Computed properties of CaPtO3 (P63mc)

This crystal was derived from CaNiO3 (P63mc) by replacing Ni by Pt.

We optimised the atoms and lattice with plane-wave HSE06 in our DFT code, keeping the symmetry. For comparison we relaxed it with r2SCAN (our DFT code).

Computing times, on virtual CPUs of a shared AMD EPYC server
Method | k-points | One run
HSE06 (our DFT code) | 5×5×5 | 76 s on 2 CPUs
HSE06 (VASP) | 3×3×3 | not given
r2SCAN (our DFT code) | 5×5×5 | 30 s on 1 CPU
r2SCAN+rVV10 (our DFT code) | 5×5×5 | 17 s on 1 CPU
HLE17 (VASP) | 5×5×5 | not given
Hartree-Fock (VASP) | 3×3×3 | not given
G0W0@r2SCAN (VASP) | 4×4×4 | not given
evGW0@r2SCAN (VASP) | 4×4×3 | not given
RPA@r2SCAN (VASP) | n/a | not given
G0W0+BSE (VASP) | 6×6×5 | not given
One run is the wall time to compute the 10-atom cell from scratch, at fixed geometry with those k-points, plus any analysis of its bands, orbitals and charges, which differs between methods. Semilocal runs correct the energies, forces and stresses of HSE06 (VASP) for a coarse k-mesh, and a single run's time leaves them out. The time of a method with +BSE in its name includes its semilocal bands and screening, but not the run whose gap it borrows. The RPA's time for a cell covers about twenty starts of its program, on the primitive cell and several k-meshes, which count as one run.

A machine-learned potential finds that this structure, once disturbed, distorts and gains at least 130 meV per atom. Spin-orbit coupling is left out of the properties listed below, though the crystal holds Pt.

The crystal is hexagonal (P63mc). Its primitive cell in extended XYZ format, in Å:
10
Lattice="5.5232 0 0 -2.7616 4.7832 0 0 0 5.5024" pbc="T T T"
O -1.499 4.054 2.349
O 1.263 0.729 5.1
O 0 1.458 2.349
O 4.26 0.729 5.1
O 1.499 4.054 2.349
O 2.762 3.325 5.1
Ca 0 3.189 0.906
Ca 2.762 1.594 3.658
Pt 0 0 0.987
Pt 0 0 3.738

Band gap (eV): HSE06 gives 3.74, r2SCAN gives 2.30
Formation energy (eV/atom): HSE06 gives −1.432, r2SCAN gives −1.567
Volume per atom (Å³): HSE06 gives 14.54, r2SCAN gives 14.19
Harmonic-mean electron mass (m_e): HSE06 gives 2.591

In HSE06 the gap is indirect. The self-consistent evGW0@r2SCAN in the program VASP gives a band gap of 3.99 eV. Hartree-Fock typically makes a semiconductor's gap 5.9 eV too wide. Hartree-Fock in the program VASP disagrees on the band gap, giving 12.96 eV. PBEsol in our DFT code disagrees on the harmonic-mean electron mass, giving 3.388 m_e. Excitons were added by the Bethe-Salpeter equation (G0W0+BSE, in VASP), on r2SCAN bands moved rigidly to the gap of G0W0@r2SCAN. In tests, such excitons' binding energies lay 10 to 90% above those of published calculations. The ions are held still. In a polar crystal their screening weakens the real binding, at times severalfold if it is well under 1 eV. In G0W0+BSE, the lowest direct exciton's binding energy is 1.50 eV. The binding energy counts from the smallest direct gap, and that exciton is dark or weak.

A sample of this composition has been made, with a cell that fits Cmcm (quoted by Bremholm et al., 2010).

At 0 K, PBEsol in our DFT code finds it unstable against strain. The RPA's numerical error is about 5 meV per atom in a crystal with a clear gap and 15 in one without, or at times three times that, so it doesn't resolve smaller differences. In RPA@r2SCAN (VASP), at the HSE06 geometry, this crystal's formation energy from the elements is −1.498 eV/atom.